Relaxed structures: Cd5S2Se2Te

The S and Se atoms of Cd5S2Se2Te were arranged in different patterns on the sites that they share. All patterns used one cell of 20 atoms with 8 of these sites, and the atoms and the lattice relaxed.

Cd5S2Se2Te (P-1), relaxed in PBEsol:
{"group": "P-1", "cell": {"a": 3.953, "b": 6.893, "c": 8.911, "alpha": 96.97, "beta": 102.79, "gamma": 106.62}, "sites": [["Cd", "1d", 0.5, 0, 0], ["Cd", "2i", 0.123, 0.4231, 0.8224], ["Cd", "2i", 0.2778, 0.1738, 0.3819], ["S", "2i", 0.1952, 0.2984, 0.0922], ["Se", "2i", 0.4085, 0.1059, 0.7113], ["Te", "1g", 0, 0.5, 0.5]]}

Cd5S2Se2Te (P-1), relaxed in r2SCAN:
{"group": "P-1", "cell": {"a": 4.019, "b": 6.963, "c": 8.997, "alpha": 96.94, "beta": 102.9, "gamma": 106.75}, "sites": [["Cd", "1d", 0.5, 0, 0], ["Cd", "2i", 0.1216, 0.4216, 0.8215], ["Cd", "2i", 0.2786, 0.1761, 0.3813], ["S", "2i", 0.1963, 0.3005, 0.0918], ["Se", "2i", 0.4068, 0.1019, 0.7116], ["Te", "1g", 0, 0.5, 0.5]]}

Cd5S2Se2Te (P1), Cm order with 58% unlike pairs, relaxed in PBEsol:
20
Lattice="-6.6271 1.9666 0.008 0.0034 7.8779 -0.0032 -1.7971 -1.9668 -8.5054" pbc="T T T"
S -3.579 1.972 -7.739
S -3.578 5.911 -7.741
Cd -5.291 0.003 -6.946
Cd -5.289 3.942 -6.947
Se -7.214 1.967 -5.973
Se -7.213 5.906 -5.975
Cd -2.268 1.971 -5.181
Cd -2.267 5.909 -5.183
Te -4.223 3.938 -4.245
Te -4.222 7.877 -4.246
Cd -6.282 1.967 -3.295
Cd -6.28 5.906 -3.297
S -1.206 1.97 -2.459
S -1.204 5.909 -2.461
Cd -2.946 3.938 -1.584
Cd -2.944 7.877 -1.586
Se -4.825 1.967 -0.805
Se -4.823 5.906 -0.806
Cd -0.064 1.97 -0.02
Cd -0.063 5.909 -0.021

Cd5S2Se2Te (P1), relaxed in r2SCAN:
20
Lattice="-6.7484 2.0109 0.0129 -0.0128 8.001 0.013 -1.8234 -2.0116 -8.6173" pbc="T T T"
Cd -1.862 0.027 -8.571
S -3.616 1.988 -7.923
Se -3.743 6.007 -7.818
Cd -5.475 0.112 -7.012
Cd -5.406 3.86 -6.981
S -7.254 1.996 -6.102
Se -7.512 6.001 -6.025
Cd -2.179 1.935 -5.164
Cd -2.21 6.046 -5.2
Te -4.086 -0.007 -4.409
Te -4.5 3.998 -4.202
Cd -6.417 2.039 -3.362
Cd -6.376 5.955 -3.302
S -1.055 5.965 -2.589
S -1.319 1.996 -2.478
Cd -3.024 3.975 -1.622
Cd -3.138 8.1 -1.612
Se -5.005 2.03 -0.754
Se -4.85 5.993 -0.78
Cd -0.067 5.975 -0.025

Cd5S2Se2Te (P1), Cm order with 47% unlike pairs, relaxed in PBEsol:
20
Lattice="-6.6226 1.9704 0.015 0.0025 7.8897 -0.0027 -1.7867 -1.9701 -8.5049" pbc="T T T"
Cd -1.857 0.002 -8.427
Cd -1.856 3.947 -8.428
S -3.558 1.975 -7.68
S -3.556 5.92 -7.681
Cd -5.362 0.001 -6.887
Cd -5.361 3.946 -6.888
S -7.228 1.972 -5.99
S -7.227 5.917 -5.991
Cd -2.176 1.974 -5.274
Cd -2.174 5.919 -5.275
Te -4.193 0 -4.273
Te -4.192 3.944 -4.275
Cd -6.196 1.971 -3.424
Cd -6.195 5.916 -3.426
Se -1.213 1.973 -2.501
Se -1.212 5.918 -2.503
Cd -3.014 3.944 -1.514
Cd -3.013 7.888 -1.515
Se -4.826 1.97 -0.745
Se -4.825 5.915 -0.746
